Relaxed structures: SrTiO3

Biaxial strain was applied to SrTiO3 in the (001) plane. Positive strain is tensile. The atoms and the rest of the lattice relaxed, so that the only stress is the imposed one.

SrTiO3 (I4/mcm), -1% biaxial strain in the (001) plane, relaxed in PBE (GPAW):
{"group": "I4/mcm", "cell": {"a": 5.509, "c": 7.963}, "sites": [["O", "4a", 0, 0, 0.25], ["O", "8h", 0.2225, 0.2775, 0], ["Sr", "4b", 0, 0.5, 0.25], ["Ti", "4c", 0, 0, 0]]}

SrTiO3 (I4/mcm), -2% biaxial strain in the (001) plane, relaxed in PBE (GPAW):
{"group": "I4/mcm", "cell": {"a": 5.453, "c": 8.025}, "sites": [["O", "4a", 0, 0, 0.25], ["O", "8h", 0.2171, 0.2829, 0], ["Sr", "4b", 0, 0.5, 0.25], ["Ti", "4c", 0, 0, 0]]}

SrTiO3 (I4/mcm), -3% biaxial strain in the (001) plane, relaxed in PBE (GPAW):
{"group": "I4/mcm", "cell": {"a": 5.397, "c": 8.094}, "sites": [["O", "4a", 0, 0, 0.25], ["O", "8h", 0.2114, 0.2886, 0], ["Sr", "4b", 0, 0.5, 0.25], ["Ti", "4c", 0, 0, 0]]}

SrTiO3 (I4/mcm), -3% biaxial strain in the (001) plane, other dimensions held, relaxed in PBE (GPAW):
{"group": "I4/mcm", "cell": {"a": 5.397, "c": 7.904}, "sites": [["O", "4a", 0, 0, 0.25], ["O", "8h", 0.2148, 0.2852, 0], ["Sr", "4b", 0, 0.5, 0.25], ["Ti", "4c", 0, 0, 0]]}
